Relaxed structures: Sn2CSi5

One point defect at a time was put into Sn2CSi5: Si vacancy (site 1 of 3); Si vacancy (site 2 of 3); Sn vacancy. The perfect cell has 32 atoms. Its lattice was held, and the atoms relaxed.

Sn2CSi5 (Cmm2), relaxed in PBEsol (GPAW):
{"group": "Cmm2", "cell": {"a": 7.566, "b": 7.748, "c": 5.517}, "sites": [["C", "2a", 0, 0, 0.0247], ["Si", "2b", 0, 0.5, 0.038], ["Si", "4c", 0.25, 0.25, 0.4663], ["Si", "4d", 0.2177, 0, 0.2267], ["Sn", "4e", 0, 0.2339, 0.7757]]}

A neutral Si vacancy (site 1 of 3) in Sn2CSi5 (Cmm2), 32-atom cell, relaxed in PBEsol (GPAW):
{"group": "C2", "cell": {"a": 15.132, "b": 11.033, "c": 10.83, "beta": 134.32}, "sites": [["C", "4c", 0.2437, 0.7654, 0.2468], ["C", "4c", 0.2498, 0.7607, 0.7538], ["Si", "2a", 0, 0.4796, 0], ["Si", "2a", 0, 0.9855, 0], ["Si", "2b", 0, 0.9865, 0.5], ["Si", "4c", 0.0009, 0.2868, 0.7371], ["Si", "4c", 0.0054, 0.7517, 0.2685], ["Si", "4c", 0.1358, 0.8598, 0.2521], ["Si", "4c", 0.1372, 0.8599, 0.7455], ["Si", "4c", 0.1437, 0.362, 0.2533], ["Si", "4c", 0.1516, 0.3812, 0.7431], ["Si", "4c", 0.2426, 0.9821, 0.9924], ["Si", "4c", 0.244, 0.4858, 0.4995], ["Sn", "4c", 0.1209, 0.6111, 0.5459], ["Sn", "4c", 0.1276, 0.1471, 0.0018], ["Sn", "4c", 0.1335, 0.6365, 0.0153], ["Sn", "4c", 0.1371, 0.1425, 0.5167]]}

A neutral Si vacancy (site 2 of 3) in Sn2CSi5 (Cmm2), 32-atom cell, relaxed in PBEsol (GPAW):
{"group": "Fmm2", "cell": {"a": 15.132, "b": 15.497, "c": 11.033}, "sites": [["C", "8c", 0, 0.2496, 0.2337], ["C", "8d", 0.2471, 0, 0.7434], ["Si", "4a", 0, 0, 0.7346], ["Si", "8b", 0.25, 0.25, 0.232], ["Si", "8d", 0.1367, 0, 0.1637], ["Si", "8d", 0.1401, 0, 0.6379], ["Si", "16e", 0.1073, 0.2473, 0.6333], ["Si", "16e", 0.1142, 0.1205, 0.5102], ["Si", "16e", 0.1226, 0.1212, 0.0264], ["Sn", "8c", 0, 0.1104, 0.3169], ["Sn", "8c", 0, 0.1357, 0.8636], ["Sn", "16e", 0.2499, 0.1164, 0.3683]]}

A neutral Sn vacancy in Sn2CSi5 (Cmm2), 32-atom cell, relaxed in PBEsol (GPAW):
31
Lattice="-7.5659 0 -5.5166 7.5659 0 -5.5166 0 -7.7484 5.5166" pbc="T T T"
Si -1.727 -1.933 -8.161
Si -1.712 -0.036 -6.739
Si 1.682 -0.009 -6.701
Si 5.884 -0.009 -6.701
Si -0.02 -3.832 -5.728
C -0.042 -0.032 -5.677
Si -3.783 -0.346 -5.497
Sn 0.007 -5.96 -4.318
Sn -3.783 -5.471 -4.306
Sn 3.783 -2.075 -4.227
Sn -7.207 -1.792 -4.236
Sn -0.359 -1.792 -4.236
Si 1.883 -5.866 -2.585
Si 5.683 -5.866 -2.585
Si 1.727 -1.933 -2.644
Si -5.074 -1.792 -2.586
Si -2.492 -1.792 -2.586
Si -5.659 -5.775 -2.537
Si -1.907 -5.775 -2.537
Si 2.125 -3.877 -1.335
Si 5.441 -3.877 -1.335
Si -5.382 -3.788 -1.235
Si -2.184 -3.788 -1.235
Si 1.712 -0.036 -1.222
C 3.783 -4.007 -0.423
Si 0.02 -3.832 -0.212
C 0.042 -0.032 -0.16
Si 3.783 -7.679 -0.06
C -3.783 -3.905 -0.087
Sn -0.007 -5.96 1.199
Sn -3.783 -5.81 1.179
